Relaxed structures: TaNbCN

One point defect at a time was put into TaNbCN: C vacancy; O interstitial. The perfect cell has 28 atoms. Its lattice was held, and the atoms relaxed.

TaNbCN (R3m), relaxed in LDA (VASP):
{"group": "R3m", "cell": {"a": 3.111, "c": 15.29}, "sites": [["C", "3a", 0, 0, 0.9988], ["N", "3a", 0, 0, 0.5021], ["Nb", "3a", 0, 0, 0.7436], ["Ta", "3a", 0, 0, 0.2555]]}

A neutral C vacancy in TaNbCN (R3m), 28-atom cell, relaxed in LDA (VASP):
{"group": "R3", "cell": {"a": 8.232, "c": 15.29}, "sites": [["C", "9b", 0.0477, 0.81, 0.6651], ["C", "9b", 0.1434, 0.4291, 0.9993], ["N", "3a", 0, 0, 0.502], ["N", "9b", 0.0472, 0.8078, 0.1696], ["N", "9b", 0.1402, 0.4263, 0.5002], ["Nb", "3a", 0, 0, 0.7458], ["Nb", "9b", 0.0464, 0.8059, 0.4113], ["Nb", "9b", 0.1477, 0.4335, 0.7457], ["Ta", "3a", 0, 0, 0.2534], ["Ta", "9b", 0.0472, 0.8156, 0.9209], ["Ta", "9b", 0.14, 0.4268, 0.2546]]}

A neutral O interstitial in TaNbCN (R3m), 28-atom cell, relaxed in LDA (VASP):
{"group": "R3", "cell": {"a": 8.232, "c": 15.29}, "sites": [["C", "3a", 0, 0, 0.9856], ["C", "9b", 0.0487, 0.8098, 0.6683], ["C", "9b", 0.1438, 0.4264, 0.9971], ["N", "3a", 0, 0, 0.5024], ["N", "9b", 0.0531, 0.6087, 0.8392], ["N", "9b", 0.137, 0.4271, 0.5011], ["Nb", "3a", 0, 0, 0.7458], ["Nb", "9b", 0.0523, 0.8142, 0.4097], ["Nb", "9b", 0.1353, 0.4235, 0.7438], ["O", "3a", 0, 0, 0.1271], ["Ta", "3a", 0, 0, 0.2577], ["Ta", "9b", 0.0439, 0.8039, 0.9211], ["Ta", "9b", 0.1448, 0.4324, 0.2548]]}
